Fe8CoNi3 (P-3m1)

This crystal was modelled from Fe8PtNi3 (P-3m1; itself made from Fe2Ni by substitution) by replacing Pt by Co.

How was it computed?
Structure relaxed by PBEsol in the program VASP. Relaxed separately: the machine-learned potential SevenNet-0.

Computing times, on virtual CPUs of a shared server
Method | k-points | One run
PBEsol (VASP) | 13×13×1 | 3.5 min on 8 CPUs
SevenNet-0 | n/a | under 1 s on 1 CPU
One run is the wall time to compute the 12-atom cell from scratch, at fixed geometry with those k-points, plus any analysis of its bands, orbitals and charges, which differs between methods.

A machine-learned potential finds that this structure, once disturbed, distorts and gains at least 54 meV per atom. The density of states is a broadened average over interpolated bands, and can be 20% or more from the value at the Fermi level itself. The spins were started parallel, and another order may lie lower.

Where are the atoms?
The crystal is trigonal (P-3m1). Its primitive cell in extended XYZ format, in Å:
12
Lattice="0 2.1389 1.2349 0 -2.1389 1.2349 24.6214 0 0" pbc="T T T"
Fe 22.59 -0.713 1.235
Fe 20.461 0.713 1.235
Fe 4.16 -0.713 1.235
Fe 2.031 0.713 1.235
Fe 10.315 -0.713 1.235
Fe 8.218 0.713 1.235
Fe 16.404 -0.713 1.235
Fe 14.307 0.713 1.235
Ni 18.431 0 0
Ni 0 0 0
Ni 6.19 0 0
Co 12.311 0 0

What is known of its stability?
At 0 K, SevenNet-0 finds no imaginary vibration at the zone centre. In PBEsol it is unstable against its elements.

What does the calculation predict?
Property | Method and value
Formation energy (eV/atom) | PBEsol gives 0.079, SevenNet-0 gives 0.000
Spin moment per atom (μB) | PBEsol gives 1.81
Volume per atom (Å³) | PBEsol gives 10.84, SevenNet-0 gives 10.39
Bulk modulus (GPa) | SevenNet-0 gives 260
Density of states within 0.4 eV of E_F (states/eV per atom) | PBEsol gives 1.31

It has no band gap in PBEsol, and the states at the Fermi level are mainly Fe d. The force field EAM disagrees on the bulk modulus, giving 135 GPa.